Relaxed structures: Zr3Au

Biaxial strain was applied to Zr3Au in the (110) plane. Positive strain is tensile. The atoms and the rest of the lattice relaxed, so that the only stress is the imposed one.

Zr3Au (Pm-3n), -1% biaxial strain in the (110) plane, relaxed in r2SCAN (VASP):
{"group": "Cccm", "cell": {"a": 7.715, "b": 7.869, "c": 5.455}, "sites": [["Au", "4e", 0.25, 0.25, 0], ["Zr", "4b", 0, 0.5, 0.25], ["Zr", "8l", 0.1241, 0.1259, 0.5]]}

Zr3Au (Pm-3n), -1% biaxial strain in the (110) plane, relaxed in PBEsol (VASP):
{"group": "Cccm", "cell": {"a": 7.631, "b": 7.782, "c": 5.396}, "sites": [["Au", "4e", 0.25, 0.25, 0], ["Zr", "4b", 0, 0.5, 0.25], ["Zr", "8l", 0.1245, 0.1255, 0.5]]}

Zr3Au (Pm-3n), -2% biaxial strain in the (110) plane, relaxed in r2SCAN (VASP):
{"group": "Cccm", "cell": {"a": 7.637, "b": 7.943, "c": 5.4}, "sites": [["Au", "4e", 0.25, 0.25, 0], ["Zr", "4b", 0, 0.5, 0.25], ["Zr", "8l", 0.1234, 0.1265, 0.5]]}

Zr3Au (Pm-3n), -2% biaxial strain in the (110) plane, relaxed in PBEsol (VASP):
{"group": "Cccm", "cell": {"a": 7.554, "b": 7.857, "c": 5.341}, "sites": [["Au", "4e", 0.25, 0.25, 0], ["Zr", "4b", 0, 0.5, 0.25], ["Zr", "8l", 0.1241, 0.1258, 0.5]]}

Zr3Au (Pm-3n), -3% biaxial strain in the (110) plane, relaxed in r2SCAN (VASP):
{"group": "Cccm", "cell": {"a": 7.559, "b": 8.016, "c": 5.345}, "sites": [["Au", "4e", 0.25, 0.25, 0], ["Zr", "4b", 0, 0.5, 0.25], ["Zr", "8l", 0.123, 0.127, 0.5]]}

Zr3Au (Pm-3n), -3% biaxial strain in the (110) plane, relaxed in PBEsol (VASP):
{"group": "Cccm", "cell": {"a": 7.476, "b": 7.931, "c": 5.287}, "sites": [["Au", "4e", 0.25, 0.25, 0], ["Zr", "4b", 0, 0.5, 0.25], ["Zr", "8l", 0.1238, 0.1261, 0.5]]}

Zr3Au (Pm-3n), -3% biaxial strain in the (110) plane, other dimensions held, relaxed in r2SCAN (VASP):
{"group": "Cccm", "cell": {"a": 7.559, "b": 7.792, "c": 5.345}, "sites": [["Au", "4e", 0.25, 0.25, 0], ["Zr", "4b", 0, 0.5, 0.25], ["Zr", "8l", 0.1241, 0.1259, 0.5]]}

Zr3Au (Pm-3n), -3% biaxial strain in the (110) plane, other dimensions held, relaxed in PBEsol (VASP):
{"group": "Cccm", "cell": {"a": 7.476, "b": 7.708, "c": 5.287}, "sites": [["Au", "4e", 0.25, 0.25, 0], ["Zr", "4b", 0, 0.5, 0.25], ["Zr", "8l", 0.1245, 0.1254, 0.5]]}
